Relaxed structures: K2Sn2O3

In K2Sn2O3, one Sn atom in 8 was replaced by Ge, In or Bi. All runs used one cell of 28 atoms, in which the atoms and the lattice relaxed.

Ge substituting for Sn in K2Sn2O3 (I213), 1 in 8, relaxed in PBEsol (VASP):
{"group": "R3", "cell": {"a": 11.682, "c": 14.422}, "sites": [["Ge", "3a", 0, 0, 0.986], ["K", "3a", 0, 0, 0.2572], ["K", "3a", 0, 0, 0.758], ["K", "9b", 0.1559, 0.8223, 0.0802], ["K", "9b", 0.1612, 0.8198, 0.5812], ["O", "9b", 0.0044, 0.7625, 0.2438], ["O", "9b", 0.0087, 0.7663, 0.7425], ["O", "9b", 0.0736, 0.1644, 0.9251], ["O", "9b", 0.074, 0.1753, 0.4243], ["Sn", "3a", 0, 0, 0.4968], ["Sn", "9b", 0.0015, 0.5034, 0.0007], ["Sn", "9b", 0.0066, 0.5041, 0.5028]]}

In substituting for Sn in K2Sn2O3 (I213), 1 in 8, spin-polarized, relaxed in PBEsol (VASP):
{"group": "R3", "cell": {"a": 11.749, "c": 14.393}, "sites": [["In", "3a", 0, 0, 0.9937], ["K", "3a", 0, 0, 0.2617], ["K", "3a", 0, 0, 0.7625], ["K", "9b", 0.1598, 0.818, 0.5808], ["K", "9b", 0.1604, 0.8207, 0.0788], ["O", "9b", 0.0073, 0.7655, 0.7426], ["O", "9b", 0.0115, 0.7683, 0.2419], ["O", "9b", 0.0733, 0.1831, 0.9233], ["O", "9b", 0.075, 0.1742, 0.4251], ["Sn", "3a", 0, 0, 0.4982], ["Sn", "9b", 0.0014, 0.5023, 0.002], ["Sn", "9b", 0.1635, 0.8275, 0.8334]]}

Bi substituting for Sn in K2Sn2O3 (I213), 1 in 8, spin-polarized, relaxed in PBEsol (VASP):
{"group": "R3", "cell": {"a": 11.748, "c": 14.414}, "sites": [["Bi", "3a", 0, 0, 0.004], ["K", "3a", 0, 0, 0.2653], ["K", "3a", 0, 0, 0.7631], ["K", "9b", 0.1584, 0.8181, 0.5791], ["K", "9b", 0.1619, 0.8176, 0.0789], ["O", "9b", 0.0078, 0.7651, 0.7422], ["O", "9b", 0.0103, 0.7671, 0.2421], ["O", "9b", 0.0735, 0.1785, 0.9231], ["O", "9b", 0.0763, 0.174, 0.4246], ["Sn", "3a", 0, 0, 0.4987], ["Sn", "9b", 0.0007, 0.5019, 0.0015], ["Sn", "9b", 0.1653, 0.8275, 0.8315]]}
